Relaxed structures: La3CuSiSe7

In La3CuSiSe7, a fraction x of the Si atoms was replaced by Ge. Every composition used one cell of 24 atoms with 2 of these sites, and the atoms and the lattice relaxed.

La3CuSiSe7 (P63), relaxed in HSE06 (our DFT code):
{"group": "P6_3", "cell": {"a": 10.766, "c": 6.103}, "sites": [["Cu", "2a", 0, 0, 0.0271], ["La", "6c", 0.1253, 0.7697, 0.0024], ["Se", "2b", "1/3", "2/3", 0.7823], ["Se", "6c", 0.0883, 0.8359, 0.516], ["Se", "6c", 0.1104, 0.5235, 0.2699], ["Si", "2b", "1/3", "2/3", 0.4142]]}

La3CuSiSe7 (P63), relaxed in vdW-DF3-opt1 (Quantum ESPRESSO):
{"group": "P6_3", "cell": {"a": 10.656, "c": 6.067}, "sites": [["Cu", "2a", 0, 0, 0.0246], ["La", "6c", 0.1288, 0.7725, 0.0011], ["Se", "2b", "1/3", "2/3", 0.7885], ["Se", "6c", 0.0913, 0.8374, 0.5141], ["Se", "6c", 0.105, 0.523, 0.2713], ["Si", "2b", "1/3", "2/3", 0.4156]]}

La3CuSiSe7 (P63), relaxed in r2SCAN+D3(BJ) (our DFT code):
{"group": "P6_3", "cell": {"a": 10.704, "c": 6.092}, "sites": [["Cu", "2a", 0, 0, 0.0265], ["La", "6c", 0.1279, 0.7714, 0.0011], ["Se", "2b", "1/3", "2/3", 0.782], ["Se", "6c", 0.0897, 0.8381, 0.5158], ["Se", "6c", 0.1081, 0.5242, 0.2719], ["Si", "2b", "1/3", "2/3", 0.4137]]}

La3CuSiSe7 (P63), relaxed in HISS+SOC (our DFT code):
{"group": "P6_3", "cell": {"a": 10.762, "c": 6.095}, "sites": [["Cu", "2a", 0, 0, 0.0264], ["La", "6c", 0.1246, 0.7688, 0.0023], ["Se", "2b", "1/3", "2/3", 0.7811], ["Se", "6c", 0.0875, 0.8355, 0.5156], ["Se", "6c", 0.1117, 0.524, 0.2709], ["Si", "2b", "1/3", "2/3", 0.4147]]}

La6Cu2SiGeSe14 (P3), relaxed in PBEsol (our DFT code):
{"group": "P3", "cell": {"a": 10.625, "c": 6.059}, "sites": [["Cu", "1a", 0, 0, 0.025], ["Cu", "1a", 0, 0, 0.5255], ["Ge", "1b", "1/3", "2/3", 0.4184], ["La", "3d", 0.1282, 0.773, 0.0021], ["La", "3d", 0.3565, 0.1295, 0.5013], ["Se", "1b", "1/3", "2/3", 0.803], ["Se", "1c", "2/3", "1/3", 0.2876], ["Se", "3d", 0.0917, 0.8384, 0.5148], ["Se", "3d", 0.0981, 0.5182, 0.2643], ["Se", "3d", 0.2528, 0.0911, 0.0143], ["Se", "3d", 0.5231, 0.4174, 0.7707], ["Si", "1c", "2/3", "1/3", 0.9152]]}

La6Cu2SiGeSe14 (P3), relaxed in vdW-DF3-opt1 (Quantum ESPRESSO):
{"group": "P3", "cell": {"a": 10.66, "c": 6.091}, "sites": [["Cu", "1a", 0, 0, 0.0256], ["Cu", "1a", 0, 0, 0.5259], ["Ge", "1b", "1/3", "2/3", 0.4178], ["La", "3d", 0.1295, 0.774, 0.0016], ["La", "3d", 0.3567, 0.1308, 0.5008], ["Se", "1b", "1/3", "2/3", 0.8019], ["Se", "1c", "2/3", "1/3", 0.2871], ["Se", "3d", 0.093, 0.8385, 0.5153], ["Se", "3d", 0.0974, 0.5188, 0.2644], ["Se", "3d", 0.2539, 0.0924, 0.0149], ["Se", "3d", 0.5237, 0.4187, 0.7709], ["Si", "1c", "2/3", "1/3", 0.9151]]}

La6Cu2SiGeSe14 (P3), relaxed in r2SCAN+D3(BJ) (our DFT code):
{"group": "P3", "cell": {"a": 10.707, "c": 6.119}, "sites": [["Cu", "1a", 0, 0, 0.0274], ["Cu", "1a", 0, 0, 0.5279], ["Ge", "1b", "1/3", "2/3", 0.4162], ["La", "3d", 0.1287, 0.773, 0.0014], ["La", "3d", 0.357, 0.1299, 0.5006], ["Se", "1b", "1/3", "2/3", 0.7949], ["Se", "1c", "2/3", "1/3", 0.2801], ["Se", "3d", 0.0915, 0.8391, 0.517], ["Se", "3d", 0.1007, 0.5203, 0.2658], ["Se", "3d", 0.2517, 0.091, 0.0166], ["Se", "3d", 0.5248, 0.4167, 0.7712], ["Si", "1c", "2/3", "1/3", 0.9129]]}

La6Cu2SiGeSe14 (P3), relaxed in HISS+SOC (our DFT code):
{"group": "P3", "cell": {"a": 10.765, "c": 6.122}, "sites": [["Cu", "1a", 0, 0, 0.0274], ["Cu", "1a", 0, 0, 0.5276], ["Ge", "1b", "1/3", "2/3", 0.4173], ["La", "3d", 0.1252, 0.7702, 0.0024], ["La", "3d", 0.3564, 0.1265, 0.5018], ["Se", "1b", "1/3", "2/3", 0.7937], ["Se", "1c", "2/3", "1/3", 0.2793], ["Se", "3d", 0.0891, 0.8365, 0.5166], ["Se", "3d", 0.1048, 0.5203, 0.2653], ["Se", "3d", 0.252, 0.0886, 0.0163], ["Se", "3d", 0.5246, 0.4129, 0.7703], ["Si", "1c", "2/3", "1/3", 0.914]]}

La3CuGeSe7 (P63), relaxed in HSE06 (our DFT code):
{"group": "P6_3", "cell": {"a": 10.773, "c": 6.161}, "sites": [["Cu", "2a", 0, 0, 0.0291], ["Ge", "2b", "1/3", "2/3", 0.4166], ["La", "6c", 0.1276, 0.7723, 0.0021], ["Se", "2b", "1/3", "2/3", 0.794], ["Se", "6c", 0.0908, 0.8378, 0.5177], ["Se", "6c", 0.1034, 0.5201, 0.2632]]}

La3CuGeSe7 (P63), relaxed in r2SCAN (our DFT code):
{"group": "P6_3", "cell": {"a": 10.779, "c": 6.194}, "sites": [["Cu", "2a", 0, 0, 0.0295], ["Ge", "2b", "1/3", "2/3", 0.4154], ["La", "6c", 0.129, 0.7734, 0.0011], ["Se", "2b", "1/3", "2/3", 0.7913], ["Se", "6c", 0.0912, 0.8401, 0.519], ["Se", "6c", 0.1025, 0.5209, 0.264]]}

La3CuGeSe7 (P63), relaxed in vdW-DF3-opt1 (Quantum ESPRESSO):
{"group": "P6_3", "cell": {"a": 10.663, "c": 6.114}, "sites": [["Cu", "2a", 0, 0, 0.0265], ["Ge", "2b", "1/3", "2/3", 0.4178], ["La", "6c", 0.1312, 0.7753, 0.0012], ["Se", "2b", "1/3", "2/3", 0.8009], ["Se", "6c", 0.0939, 0.8394, 0.5158], ["Se", "6c", 0.0974, 0.5194, 0.2641]]}

La3CuGeSe7 (P63), relaxed in r2SCAN+D3(BJ) (our DFT code):
{"group": "P6_3", "cell": {"a": 10.709, "c": 6.148}, "sites": [["Cu", "2a", 0, 0, 0.0287], ["Ge", "2b", "1/3", "2/3", 0.4157], ["La", "6c", 0.1305, 0.7743, 0.0008], ["Se", "2b", "1/3", "2/3", 0.7932], ["Se", "6c", 0.0925, 0.8402, 0.5177], ["Se", "6c", 0.1008, 0.5209, 0.2651]]}

La3CuGeSe7 (P63), relaxed in HISS+SOC (our DFT code):
{"group": "P6_3", "cell": {"a": 10.767, "c": 6.151}, "sites": [["Cu", "2a", 0, 0, 0.0286], ["Ge", "2b", "1/3", "2/3", 0.4168], ["La", "6c", 0.1269, 0.7714, 0.0018], ["Se", "2b", "1/3", "2/3", 0.792], ["Se", "6c", 0.0901, 0.8375, 0.5173], ["Se", "6c", 0.1049, 0.5208, 0.2646]]}
